HgAsP (P3m1)

The starting structure is a calculated one from the Alexandria database (agm003158819).

Structure relaxed by PBEsol in our DFT code. Relaxed separately: the machine-learned potential PET-OMat-S, r2SCAN (GPAW) and AM05 (VASP).

Computing times, on virtual CPUs of a shared AMD EPYC server
Method | k-points | One run
PBEsol (our DFT code) | 12×12×5 | 22 s on 1 CPU
AM05 (VASP) | 12×12×5 | not given
r2SCAN (GPAW) | 12×12×5 | not given
RPA@r2SCAN (VASP) | n/a | not given
PET-OMat-S | n/a | 3.2 s on 1 CPU
One run is the wall time to compute the 3-atom cell from scratch, at fixed geometry with those k-points, plus any analysis of its bands, orbitals and charges, which differs between methods. The RPA's time for a cell covers about twenty starts of its program, on the primitive cell and several k-meshes, which count as one run.

Spin-orbit coupling is left out of the properties listed below, though the crystal holds Hg. The formation energy's elemental references include orthorhombic P. The Fermi velocity is from interpolated bands, which at times puts it 10 to 20% too low. The density of states is a broadened average over interpolated bands, and can be 20% or more from the value at the Fermi level itself.

The crystal is trigonal (P3m1). Its primitive cell in extended XYZ format, in Å:
3
Lattice="3.4117 0 0 -1.7058 2.9546 0 0 0 6.8793" pbc="T T T"
P 1.706 0.985 4.193
As 0 1.97 2.872
Hg 0 0 6.846

At 0 K, PBEsol finds no imaginary vibration at the zone centre. In PBEsol it is unstable against its elements. The RPA's numerical error is about 5 meV per atom in a crystal with a clear gap and 15 in one without, or at times three times that, so it doesn't resolve smaller differences. In RPA@r2SCAN (VASP), at the PBEsol geometry and so with some strain energy, this crystal's formation energy from the elements is 0.071 eV/atom.

Property | PBEsol | PET-OMat-S | r2SCAN | AM05
Band gap (eV) | 0.00 | n/a | 0.79 | 0.59
Formation energy (eV/atom) | 0.091 | 0.036 | 0.042 | 0.070
Volume per atom (Å³) | 23.11 | 27.66 | 26.24 | 25.36
Bulk modulus (GPa) | 23 | 14 | 25 | n/a
Density of states at E_F (states/eV per atom) | 0.16 | n/a | n/a | n/a
Shear modulus (GPa) | 11 | 9 | 12 | n/a
Highest phonon at Γ (cm⁻¹) | 407 | 411 | 429 | n/a
Mean Fermi velocity (10⁵ m/s) | 6.2 | n/a | n/a | n/a

It has no band gap in PBEsol, and the states at the Fermi level are mainly P p, As p and Hg p. LDA in the program GPAW has no result, as it relaxes the crystal to another structure. Local-orbital LDA in the program SIESTA has no result, as it relaxes the crystal to another structure.